Relaxed structures: NaF

In NaF, every Na atom was replaced by Li, K or Ag. Each began in the structure of NaF, and the atoms and the lattice relaxed within its symmetry.

NaF (Fm-3m), relaxed in PW91 (VASP):
{"group": "Fm-3m", "cell": {"a": 4.69}, "sites": [["F", "4b", 0, 0, 0.5], ["Na", "4a", 0, 0, 0]]}

LiF (Fm-3m), relaxed in PW91 (VASP):
{"group": "Fm-3m", "cell": {"a": 4.059}, "sites": [["F", "4b", 0, 0, 0.5], ["Li", "4a", 0, 0, 0]]}

KF (Fm-3m), relaxed in PW91 (VASP):
{"group": "Fm-3m", "cell": {"a": 5.408}, "sites": [["F", "4b", 0, 0, 0.5], ["K", "4a", 0, 0, 0]]}

AgF (Fm-3m), unstable to distortion according to a learned potential, relaxed in PBEsol (Quantum ESPRESSO):
{"group": "Fm-3m", "cell": {"a": 4.879}, "sites": [["Ag", "4a", 0, 0, 0], ["F", "4b", 0, 0, 0.5]]}

AgF (Fm-3m), unstable to distortion according to a learned potential, relaxed in PW91 (VASP):
{"group": "Fm-3m", "cell": {"a": 5.0}, "sites": [["Ag", "4a", 0, 0, 0], ["F", "4b", 0, 0, 0.5]]}

AgF (Fm-3m), held on the lattice of NaF, relaxed in PBEsol (Quantum ESPRESSO):
{"group": "Fm-3m", "cell": {"a": 4.621}, "sites": [["Ag", "4a", 0, 0, 0], ["F", "4b", 0, 0, 0.5]]}

AgF (Fm-3m), held on the lattice of NaF, relaxed in PW91 (VASP):
{"group": "Fm-3m", "cell": {"a": 4.69}, "sites": [["Ag", "4a", 0, 0, 0], ["F", "4b", 0, 0, 0.5]]}

AgF (Fm-3m), held on the lattice of NaF, relaxed in r2SCAN (VASP):
{"group": "Fm-3m", "cell": {"a": 4.573}, "sites": [["Ag", "4a", 0, 0, 0], ["F", "4b", 0, 0, 0.5]]}

AgF (Fm-3m), held on the lattice of NaF, relaxed in PBE (SIESTA):
{"group": "Fm-3m", "cell": {"a": 4.715}, "sites": [["Ag", "4a", 0, 0, 0], ["F", "4b", 0, 0, 0.5]]}
